CoRu2O4 (Fd-3m)

CoRu2O4 was built from CoFe2O4 (Fd-3m) by replacing Fe by Ru.

How was it computed?
Structure relaxed by PBEsol in the program Quantum ESPRESSO. Also run on that structure: LAK (VASP). Relaxed separately: the machine-learned potential PET-OMat-S.

Computing times, on virtual CPUs of a shared server
Method | k-points | One run
PBEsol (Quantum ESPRESSO) | 7×7×7 | 2.3 min on 4 CPUs
LAK (VASP) | 7×7×7 | not given
PET-OMat-S | n/a | under 1 s on 1 CPU
One run is the wall time to compute the 14-atom cell from scratch, at fixed geometry with those k-points, plus any analysis of its bands, orbitals and charges, which differs between methods.

A machine-learned potential finds that this structure, once disturbed, distorts and gains at least 16 meV per atom. The density of states is a broadened average over interpolated bands, and can be 20% or more from the value at the Fermi level itself. The properties listed below are for a state without spin. A further run found that under PBEsol a magnetic state lies lower, so the missing moment comes from the set-up and isn't that functional's prediction.

Where are the atoms?
The crystal is cubic (Fd-3m). Its primitive cell in fractional coordinates:
a, b, c = 5.89, 5.89, 5.89 Å; α, β, γ = 60°, 60°, 60°
O 0.3719 0.3719 0.8843
O 0.3719 0.8843 0.3719
O 0.8843 0.3719 0.3719
O 0.3719 0.3719 0.3719
O 0.8781 0.8781 0.3657
O 0.8781 0.3657 0.8781
O 0.3657 0.8781 0.8781
O 0.8781 0.8781 0.8781
Ru 0.125 0.125 0.625
Ru 0.125 0.625 0.125
Ru 0.625 0.125 0.125
Ru 0.125 0.125 0.125
Co 0.75 0.75 0.75
Co 0.5 0.5 0.5

What does the calculation predict?
Property | Method and value
Formation energy (eV/atom) | PBEsol gives −0.651
Volume per atom (Å³) | PBEsol gives 10.32, PET-OMat-S gives 11.24
Bulk modulus (GPa) | PET-OMat-S gives 169
Density of states within 0.4 eV of E_F (states/eV per atom) | PBEsol gives 1.32, LAK gives 1.17

It has no band gap in PBEsol, and the states at the Fermi level are mainly Ru d and Co d.

What is known of its stability?
At 0 K, PET-OMat-S finds it unstable, with imaginary vibration at the zone centre (down to 138i cm⁻¹).